Relaxed structures: WMoS4

In a sheet of WMoS4, every Mo atom was replaced by Zr, Ta or Re. Each began in the structure of WMoS4, and the atoms and the in-plane lattice relaxed within its symmetry.

A sheet of WZrS4, held on the lattice of WMoS4, relaxed in PBE (VASP):
6
Lattice="5.5189 0 0 0 3.1857 0 0 0 16.1393" pbc="T T F"
S 3.622 0 6.378
S 0.996 1.593 6.491
W 1.873 0 8.07
Zr 4.519 1.593 8.07
S 0.996 1.593 9.648
S 3.622 0 9.761
